Relaxed structures: Cu2ZnSiSe4

In Cu2ZnSiSe4, one Se atom in 16 (site 3 of 3) was replaced by Ge, Te or I. All runs used one cell of 32 atoms, in which the atoms and the lattice relaxed.

Ge substituting for Se (site 3 of 3) in Cu2ZnSiSe4 (Pmn21), 1 in 16, relaxed in r2SCAN:
32
Lattice="0.0078 6.6191 6.325 0.0042 -6.8463 6.5633 7.8184 0.1156 -6.4369" pbc="T T T"
Cu 5.892 1.215 -3.294
Zn 7.809 -2.294 -3.11
Se 5.78 -1.041 -2.358
Cu 5.943 -1.132 0.036
Zn 3.833 2.288 -0.046
Cu 1.984 -1.272 0.069
Se 7.803 4.426 0.748
Se 5.971 1.158 0.775
Se 5.899 -5.574 0.88
Ge 1.963 1.096 0.858
Se 3.976 -2.128 1.01
Cu 1.923 0.876 3.161
Cu 5.813 1.118 3.166
Si 3.911 4.464 3.205
Zn 7.817 -2.386 3.35
Si 3.939 -2.308 3.319
Se 3.839 2.265 3.909
Se 3.952 -4.459 4.042
Se 2.041 5.638 4.017
Se 5.777 -1.143 4.083
Se 0.037 2.068 4.127
Se 7.77 2.082 4.118
Se 2.055 -1.268 4.173
Si 0.018 2.119 6.446
Zn 3.904 2.225 6.39
Cu 5.87 -1.245 6.484
Si 0.039 -4.662 6.557
Cu 1.942 -1.289 6.57
Se 1.895 1.029 7.24
Se 0.008 -2.465 7.328
Se 3.929 -2.258 7.473
Cu 1.956 1.05 9.641

Ge substituting for Se (site 3 of 3) in Cu2ZnSiSe4 (Pmn21), 1 in 16, relaxed in PBEsol:
32
Lattice="-0.0012 6.5628 6.3052 0.0058 -6.7638 6.5173 7.7822 0.0963 -6.4085" pbc="T T T"
Cu 5.854 1.202 -3.278
Zn 7.779 -2.269 -3.108
Se 5.764 -1.023 -2.352
Cu 1.979 -1.287 0.031
Cu 5.913 -1.12 0.016
Zn 3.805 2.237 -0.044
Se 7.761 4.422 0.743
Se 5.922 1.132 0.787
Se 5.864 -5.529 0.873
Se 7.783 -2.308 0.865
Ge 1.959 1.036 0.898
Se 3.96 -2.083 0.978
Cu 1.914 0.907 3.201
Cu 5.786 1.11 3.154
Si 3.886 4.416 3.185
Zn 7.777 -2.359 3.308
Si 3.914 -2.277 3.295
Se 3.827 2.215 3.899
Se 3.924 -4.438 4.015
Se 2.014 5.59 3.992
Se 5.76 -1.118 4.064
Se 0.023 2.046 4.097
Se 7.731 2.056 4.082
Se 2.034 -1.232 4.165
Cu 5.829 -1.225 6.44
Si 0.007 2.121 6.421
Zn 3.877 2.219 6.363
Si 0.061 -4.616 6.523
Cu 1.932 -1.268 6.538
Se 1.889 1.021 7.214
Se 3.906 -2.232 7.397
Cu 1.933 1.058 9.588

Ge substituting for Se (site 3 of 3) in Cu2ZnSiSe4 (Pmn21), 1 in 16, relaxed in r2SCAN+D3(BJ):
32
Lattice="0.0089 6.5699 6.2876 0.0033 -6.8046 6.5341 7.7697 0.1205 -6.4035" pbc="T T T"
Cu 5.858 1.206 -3.28
Zn 7.761 -2.272 -3.091
Se 5.746 -1.029 -2.343
Cu 5.911 -1.126 0.034
Zn 3.815 2.274 -0.05
Cu 1.972 -1.265 0.069
Se 7.755 4.404 0.745
Se 5.929 1.15 0.77
Se 5.858 -5.537 0.881
Ge 1.956 1.086 0.851
Se 3.955 -2.11 1.005
Cu 1.906 0.865 3.143
Cu 5.771 1.107 3.145
Si 3.886 4.431 3.186
Zn 7.772 -2.367 3.338
Si 3.915 -2.295 3.303
Se 3.81 2.242 3.889
Se 3.928 -4.437 4.026
Se 2.026 5.604 3.995
Se 5.744 -1.133 4.065
Se 0.037 2.052 4.103
Se 7.718 2.065 4.092
Se 2.038 -1.26 4.156
Cu 5.834 -1.242 6.449
Si 0.017 2.102 6.411
Zn 3.879 2.207 6.352
Si 0.04 -4.639 6.525
Cu 1.929 -1.284 6.537
Se 1.887 1.017 7.203
Se 0.01 -2.452 7.297
Se 3.905 -2.247 7.434
Cu 1.943 1.038 9.587

Ge substituting for Se (site 3 of 3) in Cu2ZnSiSe4 (Pmn21), 1 in 16, relaxed in HSE06 (doubtful: this method may have relaxed the cell to another structure than the given one):
32
Lattice="0.0557 6.6592 6.1855 0.0181 -7.0628 6.6018 7.8272 0.2242 -6.3486" pbc="T T T"
Cu 5.963 1.271 -3.246
Zn 7.788 -2.357 -3.033
Se 5.805 -1.022 -2.281
Zn 4.015 2.52 -0.03
Cu 5.93 -1.138 0.133
Si 7.813 -4.518 0.2
Cu 1.951 -1.044 0.477
Ge 2.013 1.316 0.625
Se 6.043 1.223 0.735
Se 7.868 4.43 0.69
Se 5.942 -5.65 0.937
Se 7.837 -2.36 1.001
Se 3.976 -2.247 1.048
Cu 1.757 0.453 2.776
Cu 5.801 1.108 3.165
Si 3.959 4.545 3.217
Si 3.994 -2.435 3.325
Se 3.797 2.328 3.781
Se 0.161 2.012 3.996
Se 4.021 -4.567 4.087
Se 2.075 -1.448 4.145
Se 5.791 -1.22 4.084
Se 7.806 2.067 4.087
Se 2.108 5.712 4.086
Si 0.104 2.029 6.319
Zn 3.956 2.161 6.26
Cu 5.976 -1.351 6.501
Cu 1.953 -1.403 6.566
Se 1.949 0.959 7.161
Se 3.979 -2.277 7.536
Cu 2.047 0.909 9.62
Zn 0.075 -2.688 9.831

Te substituting for Se (site 3 of 3) in Cu2ZnSiSe4 (Pmn21), 1 in 16, relaxed in r2SCAN:
32
Lattice="-0.0025 6.7977 6.4718 0.0151 -6.8078 6.4823 7.7857 -0.0051 -6.4694" pbc="T T T"
Cu 5.834 1.179 -3.262
Zn 7.789 -2.358 -3.186
Se 5.76 -1.102 -2.418
Se 7.782 2.16 -2.237
Cu 1.941 -1.315 -0.062
Si 7.714 -4.506 0.027
Cu 5.836 -1.156 -0.025
Zn 3.987 2.425 0.014
Si 7.787 2.233 0.072
Se 5.896 -5.693 0.821
Se 7.75 -2.349 0.811
Se 5.928 1.11 0.831
Se 7.774 4.402 0.81
Te 1.912 1.057 0.864
Se 3.914 -2.193 0.984
Cu 5.823 1.17 3.225
Zn 7.788 -2.396 3.288
Si 3.906 -2.259 3.293
Si 3.901 4.542 3.282
Cu 1.988 1.163 3.381
Se 3.921 -4.428 4.032
Se 2.024 5.667 4.032
Se 2.042 -1.149 4.109
Se 5.772 -1.119 4.059
Se 3.926 2.387 4.08
Se 7.776 2.177 4.191
Cu 1.932 -1.208 6.504
Cu 5.884 -1.18 6.455
Zn 3.877 2.348 6.551
Se 1.861 1.1 7.316
Se 3.923 -2.144 7.457
Cu 1.968 1.173 9.725

Te substituting for Se (site 3 of 3) in Cu2ZnSiSe4 (Pmn21), 1 in 16, relaxed in PBEsol:
32
Lattice="-0.0026 6.7373 6.4267 0.0143 -6.7479 6.4378 7.7509 -0.0044 -6.4252" pbc="T T T"
Zn 7.753 -2.334 -3.164
Cu 5.809 1.173 -3.239
Se 5.744 -1.078 -2.394
Se 7.747 2.129 -2.243
Cu 1.933 -1.313 -0.062
Si 7.68 -4.464 0.028
Cu 5.809 -1.148 -0.026
Zn 3.971 2.405 0.011
Si 7.75 2.214 0.073
Se 5.863 -5.659 0.826
Se 7.713 -2.3 0.805
Se 5.888 1.087 0.834
Se 7.737 4.391 0.802
Te 1.912 1.038 0.864
Se 3.897 -2.162 0.955
Cu 5.797 1.162 3.203
Zn 7.752 -2.372 3.265
Si 3.887 -2.239 3.27
Si 3.882 4.501 3.26
Cu 1.982 1.156 3.364
Se 3.903 -4.416 4.001
Se 5.755 -1.094 4.039
Se 2.003 5.631 4.012
Se 2.021 -1.125 4.091
Se 7.743 2.144 4.141
Se 3.911 2.338 4.053
Cu 5.857 -1.174 6.409
Cu 1.92 -1.201 6.461
Zn 3.86 2.321 6.51
Se 1.861 1.074 7.277
Se 3.903 -2.11 7.385
Cu 1.96 1.165 9.659

Te substituting for Se (site 3 of 3) in Cu2ZnSiSe4 (Pmn21), 1 in 16, relaxed in r2SCAN+D3(BJ):
32
Lattice="-0.0025 6.7533 6.4371 0.0148 -6.7641 6.4484 7.7358 -0.0046 -6.4353" pbc="T T T"
Zn 7.739 -2.34 -3.168
Cu 5.797 1.172 -3.248
Se 5.727 -1.091 -2.405
Se 7.732 2.146 -2.227
Cu 1.928 -1.31 -0.066
Si 7.665 -4.477 0.028
Cu 5.797 -1.148 -0.028
Zn 3.962 2.41 0.012
Si 7.737 2.218 0.072
Se 5.855 -5.661 0.818
Se 7.698 -2.329 0.81
Se 5.885 1.1 0.829
Se 7.723 4.378 0.809
Te 1.903 1.048 0.861
Se 3.889 -2.179 0.977
Cu 5.785 1.161 3.206
Zn 7.738 -2.379 3.27
Si 3.881 -2.244 3.276
Si 3.876 4.513 3.264
Cu 1.978 1.155 3.364
Se 3.896 -4.404 4.012
Se 5.738 -1.108 4.039
Se 2.006 5.634 4.01
Se 2.025 -1.139 4.09
Se 3.902 2.368 4.062
Se 7.727 2.162 4.166
Cu 5.849 -1.174 6.418
Cu 1.917 -1.202 6.469
Zn 3.851 2.329 6.517
Se 1.852 1.087 7.28
Se 3.898 -2.128 7.416
Cu 1.957 1.165 9.671

Te substituting for Se (site 3 of 3) in Cu2ZnSiSe4 (Pmn21), 1 in 16, relaxed in HSE06:
32
Lattice="-0.0023 6.8583 6.5023 0.016 -6.8681 6.5126 7.8249 -0.0058 -6.4992" pbc="T T T"
Cu 5.86 1.195 -3.275
Zn 7.829 -2.39 -3.196
Se 5.777 -1.127 -2.446
Se 7.823 2.186 -2.227
Cu 1.948 -1.331 -0.06
Si 7.756 -4.553 0.031
Cu 5.87 -1.173 -0.023
Zn 4.007 2.449 0.023
Se 5.935 -5.726 0.808
Se 7.79 -2.406 0.816
Se 5.974 1.132 0.82
Se 7.813 4.41 0.816
Te 1.908 1.073 0.855
Se 3.933 -2.214 1.012
Cu 5.85 1.184 3.244
Zn 7.83 -2.428 3.307
Si 3.927 -2.277 3.311
Si 3.921 4.587 3.298
Cu 2.001 1.179 3.399
Se 2.047 5.705 4.036
Se 3.941 -4.435 4.055
Se 2.067 -1.172 4.109
Se 5.789 -1.145 4.063
Se 3.945 2.442 4.098
Se 7.814 2.204 4.235
Cu 1.942 -1.225 6.535
Cu 5.914 -1.194 6.489
Si 0.003 2.258 6.572
Zn 3.897 2.386 6.584
Se 1.86 1.126 7.333
Se 3.943 -2.175 7.513
Cu 1.98 1.191 9.773

I substituting for Se (site 3 of 3) in Cu2ZnSiSe4 (Pmn21), 1 in 16, relaxed in r2SCAN:
32
Lattice="-0.0028 6.7722 6.4418 0.0515 -6.8162 6.4878 7.8959 -0.0096 -6.4351" pbc="T T T"
Zn 7.886 -2.376 -3.183
Cu 5.899 1.184 -3.236
Se 5.836 -1.108 -2.404
Cu 2.029 -1.463 -0.063
Cu 5.925 -1.162 -0.015
Zn 4.276 2.511 -0.028
Si 7.758 -4.53 0.079
Se 7.843 -2.32 0.836
Se 6.067 1.115 0.831
Se 7.874 4.42 0.777
Se 5.898 -5.714 0.858
I 2.236 1.012 0.906
Se 4.018 -2.238 0.993
Cu 5.923 1.15 3.226
Zn 7.906 -2.401 3.291
Si 3.976 -2.277 3.302
Si 3.95 4.531 3.291
Cu 2.072 1.122 3.51
Se 3.99 -4.454 4.046
Se 2.046 5.642 4.024
Se 2.074 -1.202 4.107
Se 5.849 -1.144 4.067
Se 4.016 2.37 4.081
Se 0.01 2.148 4.173
Se 7.872 2.153 4.175
Cu 1.945 -1.239 6.505
Cu 5.957 -1.22 6.467
Si 0.043 2.232 6.5
Zn 3.91 2.276 6.553
Se 1.882 1.089 7.312
Se 3.961 -2.143 7.464
Cu 1.981 1.158 9.741

I substituting for Se (site 3 of 3) in Cu2ZnSiSe4 (Pmn21), 1 in 16, relaxed in PBEsol:
32
Lattice="-0.0017 6.7056 6.3948 0.0427 -6.7463 6.4375 7.8643 -0.0053 -6.3912" pbc="T T T"
Zn 7.855 -2.342 -3.158
Cu 5.879 1.173 -3.209
Se 5.828 -1.086 -2.379
Cu 2.004 -1.425 -0.052
Cu 5.904 -1.16 -0.015
Zn 4.273 2.497 -0.038
Si 7.72 -4.477 0.071
Se 7.82 -2.27 0.828
Se 6.025 1.085 0.838
Se 7.838 4.406 0.772
Se 5.87 -5.672 0.859
I 2.178 1.032 0.875
Se 3.992 -2.185 0.957
Cu 5.898 1.143 3.209
Zn 7.87 -2.37 3.276
Si 3.956 -2.25 3.275
Si 3.935 4.483 3.272
Cu 2.051 1.121 3.454
Se 3.969 -4.438 4.004
Se 5.836 -1.117 4.044
Se 3.995 2.308 4.043
Se 2.026 5.598 4.005
Se 2.049 -1.17 4.077
Se 0.006 2.109 4.126
Se 7.849 2.117 4.119
Cu 5.922 -1.221 6.417
Cu 1.931 -1.215 6.45
Si 0.041 2.205 6.46
Zn 3.896 2.263 6.5
Se 1.893 1.066 7.271
Se 3.93 -2.099 7.387
Cu 1.98 1.144 9.669

I substituting for Se (site 3 of 3) in Cu2ZnSiSe4 (Pmn21), 1 in 16, relaxed in r2SCAN+D3(BJ):
32
Lattice="-0.0027 6.7282 6.4081 0.0534 -6.7733 6.4554 7.8422 -0.0101 -6.4008" pbc="T T T"
Zn 7.832 -2.357 -3.162
Cu 5.86 1.178 -3.221
Se 5.802 -1.096 -2.39
Cu 2.014 -1.45 -0.062
Cu 5.883 -1.155 -0.017
Zn 4.248 2.499 -0.03
Si 7.716 -4.503 0.079
Se 7.789 -2.305 0.836
Se 6.023 1.103 0.827
Se 7.82 4.395 0.78
Se 5.869 -5.686 0.856
I 2.228 1 0.907
Se 3.992 -2.228 0.987
Cu 5.879 1.139 3.205
Zn 7.855 -2.383 3.278
Si 3.949 -2.265 3.286
Si 3.923 4.502 3.276
Cu 2.057 1.115 3.488
Se 3.963 -4.433 4.028
Se 5.814 -1.135 4.048
Se 2.026 5.611 4.005
Se 2.056 -1.193 4.088
Se 0.01 2.135 4.15
Se 3.991 2.351 4.064
Se 7.817 2.136 4.152
Cu 5.92 -1.222 6.432
Cu 1.928 -1.23 6.471
Si 0.046 2.218 6.467
Zn 3.891 2.253 6.52
Se 1.874 1.076 7.278
Se 3.932 -2.126 7.427
Cu 1.968 1.148 9.69
